Relaxed structures: CoCu8

Films of CoCu8 with (001) faces were cut to different thicknesses. Each has the bulk's composition, and bare surfaces. The in-plane lattice was held at the bulk's, and all atoms relaxed.

The (001) surface of CoCu8 (I4/mmm), 3.6 Å film, spin-polarized, relaxed in r2SCAN:
18
Lattice="7.5896 0 0 0 7.5896 0 0 0 14.7807" pbc="T T F"
Cu 1.266 1.266 6.529
Cu 3.795 1.27 6.546
Cu 6.324 1.266 6.529
Cu 1.27 3.795 6.546
Co 3.795 3.795 6.54
Cu 6.32 3.795 6.546
Cu 1.266 6.324 6.529
Cu 3.795 6.32 6.546
Cu 6.324 6.324 6.529
Co 0 0 8.24
Cu 2.525 0 8.234
Cu 5.064 0 8.234
Cu 0 2.525 8.234
Cu 0 5.064 8.234
Cu 2.529 2.529 8.252
Cu 5.061 2.529 8.252
Cu 2.529 5.061 8.252
Cu 5.061 5.061 8.252

The (001) surface of CoCu8 (I4/mmm), 3.6 Å film, spin-polarized, relaxed in PBEsol:
18
Lattice="7.5246 0 0 0 7.5246 0 0 0 14.7807" pbc="T T F"
Cu 1.261 1.261 6.502
Cu 6.263 1.261 6.502
Cu 1.261 6.263 6.502
Cu 6.263 6.263 6.502
Cu 3.762 1.275 6.551
Cu 1.275 3.762 6.551
Co 3.762 3.762 6.636
Cu 6.249 3.762 6.551
Cu 3.762 6.249 6.551
Co 0 0 8.145
Cu 2.487 0 8.23
Cu 5.038 0 8.23
Cu 0 2.487 8.23
Cu 0 5.038 8.23
Cu 2.501 2.501 8.279
Cu 5.024 2.501 8.279
Cu 2.501 5.024 8.279
Cu 5.024 5.024 8.279

The (001) surface of CoCu8 (I4/mmm), 5.3 Å film, spin-polarized, relaxed in r2SCAN:
27
Lattice="7.5896 0 0 0 7.5896 0 0 0 16.5614" pbc="T T F"
Cu 1.268 1.268 6.538
Cu 3.795 1.267 6.529
Cu 6.322 1.268 6.538
Cu 1.267 3.795 6.529
Co 3.795 3.795 6.497
Cu 6.322 3.795 6.529
Cu 1.268 6.322 6.538
Cu 3.795 6.322 6.529
Cu 6.322 6.322 6.538
Co 0 0 8.281
Cu 2.535 0 8.281
Cu 5.054 0 8.281
Cu 0 2.535 8.281
Cu 2.535 2.535 8.281
Cu 5.055 2.535 8.281
Cu 0 5.054 8.281
Cu 2.535 5.055 8.281
Cu 5.055 5.055 8.281
Cu 1.268 1.268 10.024
Cu 3.795 1.267 10.032
Cu 6.322 1.268 10.024
Cu 1.267 3.795 10.032
Cu 6.322 3.795 10.032
Cu 1.268 6.322 10.024
Cu 3.795 6.322 10.032
Cu 6.322 6.322 10.024
Co 3.795 3.795 10.064

The (001) surface of CoCu8 (I4/mmm), 5.3 Å film, spin-polarized, relaxed in PBEsol:
27
Lattice="7.5246 0 0 0 7.5246 0 0 0 16.5614" pbc="T T F"
Cu 3.762 1.27 6.521
Cu 1.27 3.762 6.521
Co 3.762 3.762 6.504
Cu 6.254 3.762 6.521
Cu 3.762 6.254 6.521
Cu 1.251 1.251 6.555
Cu 6.274 1.251 6.555
Cu 1.251 6.274 6.555
Cu 6.274 6.274 6.555
Co 0 0 8.281
Cu 2.514 0 8.281
Cu 5.011 0 8.281
Cu 0 2.514 8.281
Cu 2.525 2.525 8.281
Cu 4.999 2.525 8.281
Cu 0 5.011 8.281
Cu 2.525 4.999 8.281
Cu 4.999 4.999 8.281
Cu 1.251 1.251 10.006
Cu 3.762 1.27 10.041
Cu 6.274 1.251 10.006
Cu 1.27 3.762 10.041
Cu 6.254 3.762 10.041
Cu 1.251 6.274 10.006
Cu 3.762 6.254 10.041
Cu 6.274 6.274 10.006
Co 3.762 3.762 10.058

The (001) surface of CoCu8 (I4/mmm), 7.1 Å film, spin-polarized, relaxed in r2SCAN:
36
Lattice="7.5896 0 0 0 7.5896 0 0 0 18.3421" pbc="T T F"
Cu 1.269 1.269 6.524
Cu 3.795 1.269 6.526
Cu 6.32 1.269 6.524
Cu 1.269 3.795 6.526
Co 3.795 3.795 6.497
Cu 6.321 3.795 6.526
Cu 1.269 6.32 6.524
Cu 3.795 6.321 6.526
Cu 6.32 6.32 6.524
Co 0 0 8.243
Cu 2.533 0 8.267
Cu 5.057 0 8.267
Cu 0 2.533 8.267
Cu 2.532 2.532 8.273
Cu 5.057 2.532 8.273
Cu 0 5.057 8.267
Cu 2.532 5.057 8.273
Cu 5.057 5.057 8.273
Cu 1.263 1.263 10.069
Cu 3.795 1.262 10.075
Cu 6.327 1.263 10.069
Cu 1.262 3.795 10.075
Co 3.795 3.795 10.099
Cu 6.328 3.795 10.075
Cu 1.263 6.327 10.069
Cu 3.795 6.328 10.075
Cu 6.327 6.327 10.069
Co 0 0 11.845
Cu 2.526 0 11.816
Cu 5.064 0 11.816
Cu 0 2.526 11.816
Cu 2.526 2.526 11.819
Cu 5.064 2.526 11.819
Cu 0 5.064 11.816
Cu 2.526 5.064 11.819
Cu 5.064 5.064 11.819

The (001) surface of CoCu8 (I4/mmm), 7.1 Å film, spin-polarized, relaxed in PBEsol (doubtful):
36
Lattice="7.5246 0 0 0 7.5246 0 0 0 18.3421" pbc="T T F"
Cu 1.257 1.257 6.542
Cu 3.762 1.275 6.527
Cu 6.268 1.257 6.542
Cu 1.275 3.762 6.527
Co 3.762 3.762 6.543
Cu 6.25 3.762 6.527
Cu 3.762 6.25 6.527
Cu 1.257 6.268 6.542
Cu 6.268 6.268 6.542
Co 0 0 8.214
Cu 2.505 0 8.269
Cu 5.02 0 8.269
Cu 0 2.505 8.269
Cu 2.521 2.521 8.288
Cu 5.004 2.521 8.288
Cu 0 5.02 8.269
Cu 2.521 5.004 8.288
Cu 5.004 5.004 8.288
Cu 1.242 1.242 10.055
Cu 6.283 1.242 10.055
Cu 3.762 1.257 10.073
Cu 1.257 3.762 10.073
Co 3.762 3.762 10.129
Cu 6.267 3.762 10.073
Cu 1.242 6.283 10.055
Cu 3.762 6.267 10.073
Cu 6.283 6.283 10.055
Co 0 0 11.799
Cu 2.487 0 11.815
Cu 5.037 0 11.815
Cu 0 2.487 11.815
Cu 2.505 2.505 11.8
Cu 5.019 2.505 11.8
Cu 0 5.037 11.815
Cu 2.505 5.019 11.8
Cu 5.019 5.019 11.8
